Relaxed structures: MnPt3Ni4

Biaxial strain was applied to MnPt3Ni4 in the (001) plane. Positive strain is tensile. The atoms and the rest of the lattice relaxed, so that the only stress is the imposed one.

MnPt3Ni4 (P4/mmm), spin-polarized, not the ground state, relaxed in r2SCAN (our DFT code) (doubtful):
{"group": "P4/mmm", "cell": {"a": 2.716, "c": 14.012}, "sites": [["Mn", "1a", 0, 0, 0], ["Ni", "2h", 0.5, 0.5, 0.1182], ["Ni", "2h", 0.5, 0.5, 0.3723], ["Pt", "1b", 0, 0, 0.5], ["Pt", "2g", 0, 0, 0.2466]]}

MnPt3Ni4 (P4/mmm), -1% biaxial strain in the (001) plane, spin-polarized, not the ground state, relaxed in PBEsol (VASP):
{"group": "P4/mmm", "cell": {"a": 2.658, "c": 14.125}, "sites": [["Mn", "1a", 0, 0, 0], ["Ni", "2h", 0.5, 0.5, 0.1157], ["Ni", "2h", 0.5, 0.5, 0.3725], ["Pt", "1b", 0, 0, 0.5], ["Pt", "2g", 0, 0, 0.2454]]}

MnPt3Ni4 (P4/mmm), -1% biaxial strain in the (001) plane, spin-polarized, not the ground state, relaxed in LDA (our DFT code) (doubtful):
{"group": "P4/mmm", "cell": {"a": 2.633, "c": 13.786}, "sites": [["Mn", "1a", 0, 0, 0], ["Ni", "2h", 0.5, 0.5, 0.11], ["Ni", "2h", 0.5, 0.5, 0.3711], ["Pt", "1b", 0, 0, 0.5], ["Pt", "2g", 0, 0, 0.2416]]}

MnPt3Ni4 (P4/mmm), -1% biaxial strain in the (001) plane, spin-polarized, not the ground state, relaxed in r2SCAN (our DFT code):
{"group": "P4/mmm", "cell": {"a": 2.689, "c": 14.22}, "sites": [["Mn", "1a", 0, 0, 0], ["Ni", "2h", 0.5, 0.5, 0.1191], ["Ni", "2h", 0.5, 0.5, 0.3727], ["Pt", "1b", 0, 0, 0.5], ["Pt", "2g", 0, 0, 0.247]]}

MnPt3Ni4 (P4/mmm), -0.5% biaxial strain in the (001) plane, spin-polarized, not the ground state, relaxed in PBEsol (VASP):
{"group": "P4/mmm", "cell": {"a": 2.671, "c": 14.02}, "sites": [["Mn", "1a", 0, 0, 0], ["Ni", "2h", 0.5, 0.5, 0.1153], ["Ni", "2h", 0.5, 0.5, 0.3724], ["Pt", "1b", 0, 0, 0.5], ["Pt", "2g", 0, 0, 0.2452]]}

MnPt3Ni4 (P4/mmm), -0.5% biaxial strain in the (001) plane, spin-polarized, not the ground state, relaxed in LDA (our DFT code) (doubtful):
{"group": "P4/mmm", "cell": {"a": 2.647, "c": 13.691}, "sites": [["Mn", "1a", 0, 0, 0], ["Ni", "2h", 0.5, 0.5, 0.1099], ["Ni", "2h", 0.5, 0.5, 0.3711], ["Pt", "1b", 0, 0, 0.5], ["Pt", "2g", 0, 0, 0.2415]]}

MnPt3Ni4 (P4/mmm), -0.5% biaxial strain in the (001) plane, spin-polarized, not the ground state, relaxed in r2SCAN (our DFT code):
{"group": "P4/mmm", "cell": {"a": 2.703, "c": 14.116}, "sites": [["Mn", "1a", 0, 0, 0], ["Ni", "2h", 0.5, 0.5, 0.1187], ["Ni", "2h", 0.5, 0.5, 0.3725], ["Pt", "1b", 0, 0, 0.5], ["Pt", "2g", 0, 0, 0.2469]]}

MnPt3Ni4 (P4/mmm), +0.5% biaxial strain in the (001) plane, spin-polarized, not the ground state, relaxed in PBEsol (VASP):
{"group": "P4/mmm", "cell": {"a": 2.698, "c": 13.796}, "sites": [["Mn", "1a", 0, 0, 0], ["Ni", "2h", 0.5, 0.5, 0.1142], ["Ni", "2h", 0.5, 0.5, 0.3721], ["Pt", "1b", 0, 0, 0.5], ["Pt", "2g", 0, 0, 0.2446]]}

MnPt3Ni4 (P4/mmm), +0.5% biaxial strain in the (001) plane, spin-polarized, not the ground state, relaxed in LDA (our DFT code) (doubtful):
{"group": "P4/mmm", "cell": {"a": 2.673, "c": 13.536}, "sites": [["Mn", "1a", 0, 0, 0], ["Ni", "2h", 0.5, 0.5, 0.1101], ["Ni", "2h", 0.5, 0.5, 0.3713], ["Pt", "1b", 0, 0, 0.5], ["Pt", "2g", 0, 0, 0.2423]]}

MnPt3Ni4 (P4/mmm), +0.5% biaxial strain in the (001) plane, spin-polarized, not the ground state, relaxed in r2SCAN (our DFT code) (doubtful):
{"group": "P4/mmm", "cell": {"a": 2.73, "c": 13.905}, "sites": [["Mn", "1a", 0, 0, 0], ["Ni", "2h", 0.5, 0.5, 0.1176], ["Ni", "2h", 0.5, 0.5, 0.3721], ["Pt", "1b", 0, 0, 0.5], ["Pt", "2g", 0, 0, 0.2464]]}

MnPt3Ni4 (P4/mmm), +1% biaxial strain in the (001) plane, spin-polarized, not the ground state, relaxed in PBEsol (VASP):
{"group": "P4/mmm", "cell": {"a": 2.712, "c": 13.682}, "sites": [["Mn", "1a", 0, 0, 0], ["Ni", "2h", 0.5, 0.5, 0.1135], ["Ni", "2h", 0.5, 0.5, 0.3719], ["Pt", "1b", 0, 0, 0.5], ["Pt", "2g", 0, 0, 0.2442]]}

MnPt3Ni4 (P4/mmm), +1% biaxial strain in the (001) plane, spin-polarized, not the ground state, relaxed in LDA (our DFT code) (doubtful):
{"group": "P4/mmm", "cell": {"a": 2.686, "c": 13.417}, "sites": [["Mn", "1a", 0, 0, 0], ["Ni", "2h", 0.5, 0.5, 0.1092], ["Ni", "2h", 0.5, 0.5, 0.371], ["Pt", "1b", 0, 0, 0.5], ["Pt", "2g", 0, 0, 0.2418]]}

MnPt3Ni4 (P4/mmm), +1% biaxial strain in the (001) plane, spin-polarized, not the ground state, relaxed in r2SCAN (our DFT code) (doubtful):
{"group": "P4/mmm", "cell": {"a": 2.743, "c": 13.793}, "sites": [["Mn", "1a", 0, 0, 0], ["Ni", "2h", 0.5, 0.5, 0.1168], ["Ni", "2h", 0.5, 0.5, 0.3719], ["Pt", "1b", 0, 0, 0.5], ["Pt", "2g", 0, 0, 0.246]]}

MnPt3Ni4 (P4/mmm), +1% biaxial strain in the (001) plane, other dimensions held, spin-polarized, not the ground state, relaxed in PBEsol (VASP):
{"group": "P4/mmm", "cell": {"a": 2.712, "c": 13.91}, "sites": [["Mn", "1a", 0, 0, 0], ["Ni", "2h", 0.5, 0.5, 0.1151], ["Ni", "2h", 0.5, 0.5, 0.3723], ["Pt", "1b", 0, 0, 0.5], ["Pt", "2g", 0, 0, 0.2452]]}

MnPt3Ni4 (P4/mmm), +1% biaxial strain in the (001) plane, other dimensions held, spin-polarized, not the ground state, relaxed in LDA (our DFT code):
{"group": "P4/mmm", "cell": {"a": 2.686, "c": 13.638}, "sites": [["Mn", "1a", 0, 0, 0], ["Ni", "2h", 0.5, 0.5, 0.111], ["Ni", "2h", 0.5, 0.5, 0.3715], ["Pt", "1b", 0, 0, 0.5], ["Pt", "2g", 0, 0, 0.243]]}

MnPt3Ni4 (P4/mmm), +1% biaxial strain in the (001) plane, other dimensions held, spin-polarized, not the ground state, relaxed in r2SCAN (our DFT code):
{"group": "P4/mmm", "cell": {"a": 2.743, "c": 14.012}, "sites": [["Mn", "1a", 0, 0, 0], ["Ni", "2h", 0.5, 0.5, 0.1184], ["Ni", "2h", 0.5, 0.5, 0.3723], ["Pt", "1b", 0, 0, 0.5], ["Pt", "2g", 0, 0, 0.2468]]}
